Relaxed structures: Ca3Ag3P2As

Films of Ca3Ag3P2As with (10-10) faces were cut to different thicknesses. Each has the bulk's composition, and bare surfaces. Indices refer to the conventional cell of the ordered crystal (P-62m). The in-plane lattice was held at the bulk's, and all atoms relaxed.

The (10-10) surface of Ca3Ag3P2As (P-62m), 6.0 Å film, relaxed in PBEsol (VASP):
9
Lattice="6.9812 0 0 0 4.1913 0 0 0 18.0448" pbc="T T F"
Ca 5.204 2.096 6.538
P 6.919 0 6.992
Ag 2.378 0 7.584
Ag 5.277 0 9.022
Ca 0.564 2.096 9.022
As 3.552 2.096 9.022
Ag 2.378 0 10.46
P 6.919 0 11.053
Ca 5.204 2.096 11.507

The (10-10) surface of Ca3Ag3P2As (P-62m), 12.1 Å film, relaxed in PBEsol (VASP):
18
Lattice="6.9812 0 0 0 4.1913 0 0 0 24.0906" pbc="T T F"
Ca 5.204 2.096 6.537
P 6.9 0 7.036
Ag 2.351 0 7.642
As 3.52 2.096 8.92
Ag 5.284 0 9.047
Ca 0.567 2.096 8.996
Ag 2.624 0 10.588
P 0.015 0 11.062
Ca 4.951 2.096 11.524
Ca 1.46 2.096 12.567
P 3.505 0 13.029
Ag 6.115 0 13.503
Ag 1.793 0 15.044
Ca 4.058 2.096 15.095
As 0.029 2.096 15.17
Ag 5.842 0 16.449
P 3.409 0 17.055
Ca 1.713 2.096 17.554

The (10-10) surface of Ca3Ag3P2As (P-62m), 18.1 Å film, relaxed in PBEsol (VASP):
27
Lattice="6.9812 0 0 0 4.1913 0 0 0 30.1365" pbc="T T F"
Ca 5.199 2.096 6.543
P 6.895 0 7.033
Ag 2.347 0 7.646
As 3.518 2.096 8.93
Ca 0.565 2.096 8.994
Ag 5.285 0 9.053
Ag 2.626 0 10.59
P 0.014 0 11.058
Ca 4.958 2.096 11.529
Ca 1.454 2.096 12.547
P 3.496 0 13.052
Ag 6.084 0 13.509
Ag 1.801 0 15.068
As 0.001 2.096 15.068
Ca 4.071 2.096 15.068
Ag 6.084 0 16.628
P 3.496 0 17.085
Ca 1.454 2.096 17.589
Ca 4.958 2.096 18.607
P 0.014 0 19.079
Ag 2.626 0 19.547
Ag 5.285 0 21.084
Ca 0.565 2.096 21.142
As 3.518 2.096 21.207
Ag 2.347 0 22.491
P 6.895 0 23.103
Ca 5.199 2.096 23.593
